Relaxed structures: Cs3Ag2Cl2Br3

A uniaxial stress strained Cs3Ag2Cl2Br3 along [110]. Positive strain is tensile. Indices refer to the conventional cell of the ordered crystal (I4/mmm). The atoms and the rest of the lattice relaxed, so that the only stress is the imposed one.

Cs3Ag2Cl2Br3 (I4/mmm), relaxed in r2SCAN+SOC (our DFT code):
{"group": "I4/mmm", "cell": {"a": 5.161, "c": 28.09}, "sites": [["Ag", "4e", 0, 0, 0.2193], ["Br", "2b", 0, 0, 0.5], ["Br", "4e", 0, 0, 0.1251], ["Cl", "4d", 0, 0.5, 0.25], ["Cs", "2a", 0, 0, 0], ["Cs", "4e", 0, 0, 0.3576]]}

Cs3Ag2Cl2Br3 (I4/mmm), relaxed in rev-vdW-DF2 (CP2K):
{"group": "I4/mmm", "cell": {"a": 5.151, "c": 28.164}, "sites": [["Ag", "4e", 0, 0, 0.2185], ["Br", "2b", 0, 0, 0.5], ["Br", "4e", 0, 0, 0.1236], ["Cl", "4d", 0, 0.5, 0.25], ["Cs", "2a", 0, 0, 0], ["Cs", "4e", 0, 0, 0.3578]]}

Cs3Ag2Cl2Br3 (I4/mmm), -2% uniaxial strain along [110], relaxed in r2SCAN (our DFT code):
{"group": "Fmmm", "cell": {"a": 7.154, "b": 7.327, "c": 28.233}, "sites": [["Ag", "8i", 0, 0, 0.2183], ["Br", "4b", 0, 0, 0.5], ["Br", "8i", 0, 0, 0.1247], ["Cl", "8f", 0.25, 0.25, 0.25], ["Cs", "4a", 0, 0, 0], ["Cs", "8i", 0, 0, 0.357]]}

Cs3Ag2Cl2Br3 (I4/mmm), -2% uniaxial strain along [110], relaxed in PBEsol (our DFT code):
{"group": "Fmmm", "cell": {"a": 7.01, "b": 7.178, "c": 27.908}, "sites": [["Ag", "8i", 0, 0, 0.2171], ["Br", "4b", 0, 0, 0.5], ["Br", "8i", 0, 0, 0.1242], ["Cl", "8f", 0.25, 0.25, 0.25], ["Cs", "4a", 0, 0, 0], ["Cs", "8i", 0, 0, 0.3564]]}

Cs3Ag2Cl2Br3 (I4/mmm), -2% uniaxial strain along [110], relaxed in r2SCAN+SOC (our DFT code):
{"group": "Fmmm", "cell": {"a": 7.152, "b": 7.325, "c": 28.232}, "sites": [["Ag", "8i", 0, 0, 0.2183], ["Br", "4b", 0, 0, 0.5], ["Br", "8i", 0, 0, 0.1247], ["Cl", "8f", 0.25, 0.25, 0.25], ["Cs", "4a", 0, 0, 0], ["Cs", "8i", 0, 0, 0.357]]}

Cs3Ag2Cl2Br3 (I4/mmm), -2% uniaxial strain along [110], relaxed in rev-vdW-DF2 (CP2K):
{"group": "Fmmm", "cell": {"a": 7.14, "b": 7.304, "c": 28.314}, "sites": [["Ag", "8i", 0, 0, 0.2171], ["Br", "4b", 0, 0, 0.5], ["Br", "8i", 0, 0, 0.1229], ["Cl", "8f", 0.25, 0.25, 0.25], ["Cs", "4a", 0, 0, 0], ["Cs", "8i", 0, 0, 0.3572]]}

Cs3Ag2Cl2Br3 (I4/mmm), -1% uniaxial strain along [110], relaxed in r2SCAN (our DFT code):
{"group": "Fmmm", "cell": {"a": 7.227, "b": 7.313, "c": 28.161}, "sites": [["Ag", "8i", 0, 0, 0.2188], ["Br", "4b", 0, 0, 0.5], ["Br", "8i", 0, 0, 0.1249], ["Cl", "8f", 0.25, 0.25, 0.25], ["Cs", "4a", 0, 0, 0], ["Cs", "8i", 0, 0, 0.3574]]}

Cs3Ag2Cl2Br3 (I4/mmm), -1% uniaxial strain along [110], relaxed in PBEsol (our DFT code):
{"group": "Fmmm", "cell": {"a": 7.082, "b": 7.166, "c": 27.833}, "sites": [["Ag", "8i", 0, 0, 0.2177], ["Br", "4b", 0, 0, 0.5], ["Br", "8i", 0, 0, 0.1244], ["Cl", "8f", 0.25, 0.25, 0.25], ["Cs", "4a", 0, 0, 0], ["Cs", "8i", 0, 0, 0.3568]]}

Cs3Ag2Cl2Br3 (I4/mmm), -1% uniaxial strain along [110], relaxed in r2SCAN+SOC (our DFT code):
{"group": "Fmmm", "cell": {"a": 7.225, "b": 7.312, "c": 28.16}, "sites": [["Ag", "8i", 0, 0, 0.2188], ["Br", "4b", 0, 0, 0.5], ["Br", "8i", 0, 0, 0.1249], ["Cl", "8f", 0.25, 0.25, 0.25], ["Cs", "4a", 0, 0, 0], ["Cs", "8i", 0, 0, 0.3573]]}

Cs3Ag2Cl2Br3 (I4/mmm), -1% uniaxial strain along [110], relaxed in rev-vdW-DF2 (CP2K):
{"group": "Fmmm", "cell": {"a": 7.212, "b": 7.296, "c": 28.236}, "sites": [["Ag", "8i", 0, 0, 0.2179], ["Br", "4b", 0, 0, 0.5], ["Br", "8i", 0, 0, 0.1233], ["Cl", "8f", 0.25, 0.25, 0.25], ["Cs", "4a", 0, 0, 0], ["Cs", "8i", 0, 0, 0.3575]]}

Cs3Ag2Cl2Br3 (I4/mmm), +1% uniaxial strain along [110], relaxed in r2SCAN (our DFT code):
{"group": "Fmmm", "cell": {"a": 7.286, "b": 7.373, "c": 28.024}, "sites": [["Ag", "8i", 0, 0, 0.2199], ["Br", "4b", 0, 0, 0.5], ["Br", "8i", 0, 0, 0.1254], ["Cl", "8f", 0.25, 0.25, 0.25], ["Cs", "4a", 0, 0, 0], ["Cs", "8i", 0, 0, 0.3579]]}

Cs3Ag2Cl2Br3 (I4/mmm), +1% uniaxial strain along [110], relaxed in PBEsol (our DFT code):
{"group": "Fmmm", "cell": {"a": 7.141, "b": 7.225, "c": 27.687}, "sites": [["Ag", "8i", 0, 0, 0.2188], ["Br", "4b", 0, 0, 0.5], ["Br", "8i", 0, 0, 0.1249], ["Cl", "8f", 0.25, 0.25, 0.25], ["Cs", "4a", 0, 0, 0], ["Cs", "8i", 0, 0, 0.3575]]}

Cs3Ag2Cl2Br3 (I4/mmm), +1% uniaxial strain along [110], relaxed in r2SCAN+SOC (our DFT code):
{"group": "Fmmm", "cell": {"a": 7.284, "b": 7.371, "c": 28.022}, "sites": [["Ag", "8i", 0, 0, 0.2199], ["Br", "4b", 0, 0, 0.5], ["Br", "8i", 0, 0, 0.1253], ["Cl", "8f", 0.25, 0.25, 0.25], ["Cs", "4a", 0, 0, 0], ["Cs", "8i", 0, 0, 0.3578]]}

Cs3Ag2Cl2Br3 (I4/mmm), +1% uniaxial strain along [110], relaxed in rev-vdW-DF2 (CP2K):
{"group": "Fmmm", "cell": {"a": 7.272, "b": 7.358, "c": 28.1}, "sites": [["Ag", "8i", 0, 0, 0.219], ["Br", "4b", 0, 0, 0.5], ["Br", "8i", 0, 0, 0.1238], ["Cl", "8f", 0.25, 0.25, 0.25], ["Cs", "4a", 0, 0, 0], ["Cs", "8i", 0, 0, 0.358]]}

Cs3Ag2Cl2Br3 (I4/mmm), +2% uniaxial strain along [110], relaxed in r2SCAN (our DFT code):
{"group": "Fmmm", "cell": {"a": 7.272, "b": 7.446, "c": 27.959}, "sites": [["Ag", "8i", 0, 0, 0.2204], ["Br", "4b", 0, 0, 0.5], ["Br", "8i", 0, 0, 0.1256], ["Cl", "8f", 0.25, 0.25, 0.25], ["Cs", "4a", 0, 0, 0], ["Cs", "8i", 0, 0, 0.3581]]}

Cs3Ag2Cl2Br3 (I4/mmm), +2% uniaxial strain along [110], relaxed in PBEsol (our DFT code):
{"group": "Fmmm", "cell": {"a": 7.128, "b": 7.297, "c": 27.617}, "sites": [["Ag", "8i", 0, 0, 0.2193], ["Br", "4b", 0, 0, 0.5], ["Br", "8i", 0, 0, 0.1251], ["Cl", "8f", 0.25, 0.25, 0.25], ["Cs", "4a", 0, 0, 0], ["Cs", "8i", 0, 0, 0.3577]]}

Cs3Ag2Cl2Br3 (I4/mmm), +2% uniaxial strain along [110], relaxed in r2SCAN+SOC (our DFT code):
{"group": "Fmmm", "cell": {"a": 7.27, "b": 7.444, "c": 27.956}, "sites": [["Ag", "8i", 0, 0, 0.2204], ["Br", "4b", 0, 0, 0.5], ["Br", "8i", 0, 0, 0.1256], ["Cl", "8f", 0.25, 0.25, 0.25], ["Cs", "4a", 0, 0, 0], ["Cs", "8i", 0, 0, 0.3581]]}

Cs3Ag2Cl2Br3 (I4/mmm), +2% uniaxial strain along [110], relaxed in rev-vdW-DF2 (CP2K):
{"group": "Fmmm", "cell": {"a": 7.257, "b": 7.431, "c": 28.048}, "sites": [["Ag", "8i", 0, 0, 0.2193], ["Br", "4b", 0, 0, 0.5], ["Br", "8i", 0, 0, 0.1239], ["Cl", "8f", 0.25, 0.25, 0.25], ["Cs", "4a", 0, 0, 0], ["Cs", "8i", 0, 0, 0.3582]]}

Cs3Ag2Cl2Br3 (I4/mmm), +2% uniaxial strain along [110], other dimensions held, relaxed in r2SCAN (our DFT code):
{"group": "Fmmm", "cell": {"a": 7.3, "b": 7.446, "c": 28.093}, "sites": [["Ag", "8i", 0, 0, 0.2204], ["Br", "4b", 0, 0, 0.5], ["Br", "8i", 0, 0, 0.1259], ["Cl", "8f", 0.25, 0.25, 0.25], ["Cs", "4a", 0, 0, 0], ["Cs", "8i", 0, 0, 0.3578]]}

Cs3Ag2Cl2Br3 (I4/mmm), +2% uniaxial strain along [110], other dimensions held, relaxed in PBEsol (our DFT code):
{"group": "Fmmm", "cell": {"a": 7.153, "b": 7.297, "c": 27.76}, "sites": [["Ag", "8i", 0, 0, 0.2193], ["Br", "4b", 0, 0, 0.5], ["Br", "8i", 0, 0, 0.1254], ["Cl", "8f", 0.25, 0.25, 0.25], ["Cs", "4a", 0, 0, 0], ["Cs", "8i", 0, 0, 0.3574]]}

Cs3Ag2Cl2Br3 (I4/mmm), +2% uniaxial strain along [110], other dimensions held, relaxed in r2SCAN+SOC (our DFT code):
{"group": "Fmmm", "cell": {"a": 7.298, "b": 7.444, "c": 28.091}, "sites": [["Ag", "8i", 0, 0, 0.2204], ["Br", "4b", 0, 0, 0.5], ["Br", "8i", 0, 0, 0.1259], ["Cl", "8f", 0.25, 0.25, 0.25], ["Cs", "4a", 0, 0, 0], ["Cs", "8i", 0, 0, 0.3578]]}

Cs3Ag2Cl2Br3 (I4/mmm), +2% uniaxial strain along [110], other dimensions held, relaxed in rev-vdW-DF2 (CP2K):
{"group": "Fmmm", "cell": {"a": 7.285, "b": 7.431, "c": 28.163}, "sites": [["Ag", "8i", 0, 0, 0.2193], ["Br", "4b", 0, 0, 0.5], ["Br", "8i", 0, 0, 0.1241], ["Cl", "8f", 0.25, 0.25, 0.25], ["Cs", "4a", 0, 0, 0], ["Cs", "8i", 0, 0, 0.358]]}
